Relaxed structures: Zn3Al2Ge3N8

A uniaxial stress strained Zn3Al2Ge3N8 along [100]. Positive strain is tensile. Indices refer to the conventional cell of the ordered crystal (Pm). The atoms and the rest of the lattice relaxed, so that the only stress is the imposed one.

Zn3Al2Ge3N8 (Pm), -0.8% uniaxial strain along [100], relaxed in PBEsol (VASP):
{"group": "Pm", "cell": {"a": 5.525, "b": 3.177, "c": 10.433, "beta": 90.18}, "sites": [["Al", "1a", 0.9999, 0, 0.0091], ["Al", "1b", 0.5022, 0.5, 0.0079], ["Ge", "1a", 0.6634, 0, 0.7584], ["Ge", "1a", 0.9894, 0, 0.4848], ["Ge", "1b", 0.1698, 0.5, 0.7586], ["N", "1a", 0.0005, 0, 0.6945], ["N", "1a", 0.0011, 0, 0.1808], ["N", "1a", 0.6695, 0, 0.9365], ["N", "1a", 0.6781, 0, 0.446], ["N", "1b", 0.1529, 0.5, 0.4533], ["N", "1b", 0.1656, 0.5, 0.9362], ["N", "1b", 0.4983, 0.5, 0.7027], ["N", "1b", 0.5021, 0.5, 0.1794], ["Zn", "1a", 0.6681, 0, 0.2447], ["Zn", "1b", 0.1706, 0.5, 0.2386], ["Zn", "1b", 0.5017, 0.5, 0.4849]]}

Zn3Al2Ge3N8 (Pm), -1.6% uniaxial strain along [100], relaxed in PBEsol (VASP):
{"group": "Pm", "cell": {"a": 5.481, "b": 3.192, "c": 10.444, "beta": 90.13}, "sites": [["Al", "1a", 0.0003, 0, 0.0091], ["Al", "1b", 0.5024, 0.5, 0.0077], ["Ge", "1a", 0.6626, 0, 0.7586], ["Ge", "1a", 0.9898, 0, 0.4849], ["Ge", "1b", 0.1682, 0.5, 0.7586], ["N", "1a", 0.0007, 0, 0.6944], ["N", "1a", 0.0032, 0, 0.1807], ["N", "1a", 0.6689, 0, 0.9365], ["N", "1a", 0.6765, 0, 0.4457], ["N", "1b", 0.1523, 0.5, 0.4529], ["N", "1b", 0.1648, 0.5, 0.9361], ["N", "1b", 0.4992, 0.5, 0.7028], ["N", "1b", 0.5042, 0.5, 0.1791], ["Zn", "1a", 0.6674, 0, 0.2447], ["Zn", "1b", 0.1701, 0.5, 0.239], ["Zn", "1b", 0.5026, 0.5, 0.4856]]}

Zn3Al2Ge3N8 (Pm), -2.4% uniaxial strain along [100], relaxed in PBEsol (VASP):
{"group": "Pm", "cell": {"a": 5.436, "b": 3.207, "c": 10.454, "beta": 90.06}, "sites": [["Al", "1a", 0.0005, 0, 0.0092], ["Al", "1b", 0.5025, 0.5, 0.0076], ["Ge", "1a", 0.6619, 0, 0.7589], ["Ge", "1a", 0.9904, 0, 0.4851], ["Ge", "1b", 0.1666, 0.5, 0.7586], ["N", "1a", 0.0009, 0, 0.6942], ["N", "1a", 0.0054, 0, 0.1805], ["N", "1a", 0.6679, 0, 0.9364], ["N", "1a", 0.6751, 0, 0.4454], ["N", "1b", 0.1518, 0.5, 0.4525], ["N", "1b", 0.1638, 0.5, 0.936], ["N", "1b", 0.5003, 0.5, 0.7028], ["N", "1b", 0.5063, 0.5, 0.1787], ["Zn", "1a", 0.6665, 0, 0.2448], ["Zn", "1b", 0.1696, 0.5, 0.2394], ["Zn", "1b", 0.5039, 0.5, 0.4864]]}

Zn3Al2Ge3N8 (Pm), -2.4% uniaxial strain along [100], other dimensions held, relaxed in PBEsol (VASP):
{"group": "Pm", "cell": {"a": 5.436, "b": 3.164, "c": 10.416, "beta": 90.21}, "sites": [["Al", "1a", 0.0007, 0, 0.0094], ["Al", "1b", 0.5026, 0.5, 0.0076], ["Ge", "1a", 0.6627, 0, 0.7583], ["Ge", "1a", 0.9902, 0, 0.4851], ["Ge", "1b", 0.1679, 0.5, 0.7585], ["N", "1a", 0.0006, 0, 0.6933], ["N", "1a", 0.0028, 0, 0.1808], ["N", "1a", 0.6691, 0, 0.9359], ["N", "1a", 0.6759, 0, 0.4451], ["N", "1b", 0.1529, 0.5, 0.4521], ["N", "1b", 0.165, 0.5, 0.9357], ["N", "1b", 0.4989, 0.5, 0.7017], ["N", "1b", 0.504, 0.5, 0.1787], ["Zn", "1a", 0.6669, 0, 0.2458], ["Zn", "1b", 0.1705, 0.5, 0.2406], ["Zn", "1b", 0.5026, 0.5, 0.4877]]}
